Crystal record: MgPtPdSn (F-43m)

MgPtPdSn was derived from MgPtPdAl (F-43m) by replacing Al by Sn.

How was it computed?
Our DFT code relaxed the cell in r2SCAN, with our DFT code's soft PAW datasets, plane waves to 500 eV, Gaussian smearing of 0.1 eV. A copy was also relaxed with the hybrid HSE06 (our DFT code).

Computing times, on virtual CPUs of a shared Intel Xeon server
Method | k-points | One run
r2SCAN (our DFT code) | 11×11×11 | 62 s on 1 CPU
SCAN+rVV10 (VASP) | 11×11×11 | not given
r2SCAN+SOC (our DFT code) | 11×11×11 | 90 s on 1 CPU
HSE06 (our DFT code) | 9×9×9 | 60 s on 6 CPUs
HSEsol (our DFT code) | 9×9×9 | 80 s on 4 CPUs
One run is the wall time to compute the 4-atom cell from scratch, at fixed geometry with those k-points, plus any analysis of its bands, orbitals and charges, which differs between methods.

The plasma energy is the unscreened one, from the bands' slopes on the Fermi surface, which was sampled on a fine grid of its own, and not on the k-mesh. It is not the plasmon's energy, which is shifted by transitions between bands. Among metals that have been measured, Drude fits to optical data mostly come within 10% of such values for simple and noble metals. They are up to about 40% lower for transition metals and their compounds, and lower still for strongly correlated ones. Spin-orbit coupling can matter with Pt: in tests on metals with 5d elements, it lowered the plasma energy by 5% typically and 17% at most. The resistivity is only the part that phonons cause in a perfect, ordered crystal, by the Boltzmann equation with harmonic phonons and no thermal expansion. In tests, half of 74 compounds measured 1.1 to 2 times r2SCAN's value, or 1.2 to 2.1 times PBEsol's, in part from their defects. A quarter measured more, carbides often several times as much, and a few about a third less than was computed. Spin-orbit coupling is left out, and can matter with Pt: in tests with Ta, W, Re, Ir and Pt, leaving it out put the resistivity 4 to 36% low. HSE06 tends to make a metal's bands too wide and its moments too large, so a GGA is often nearer to measurement.

What does the calculation predict?
Method | Formation energy (eV/atom) | Volume per atom (Å³) | Resistivity from phonons at 300 K (mean over directions), in μΩ cm | Drude plasma energy (mean over directions), in eV
r2SCAN | −0.681 | 16.73 | 15.98 | 7.35
HSE06 | −0.826 | 16.75 | n/a | n/a

It has no band gap in r2SCAN. It has none in HSE06 or HSEsol either.

What is known of its stability?
At 0 K, r2SCAN finds no imaginary vibration in a supercell of 256 atoms, though the machine-learned potential SevenNet-l3i5 finds almost no stiffness against one strain.

Where are the atoms?
The crystal is cubic (F-43m). Its primitive cell in JSON:
{"lattice_angstrom": [[0.0, 3.2227, 3.2227], [3.2227, 0.0, 3.2227], [3.2227, 3.2227, 0.0]], "species": ["Mg", "Sn", "Pd", "Pt"], "fractional": [[0.0, 0.0, 0.0], [0.5, 0.5, 0.5], [0.75, 0.75, 0.75], [0.25, 0.25, 0.25]]}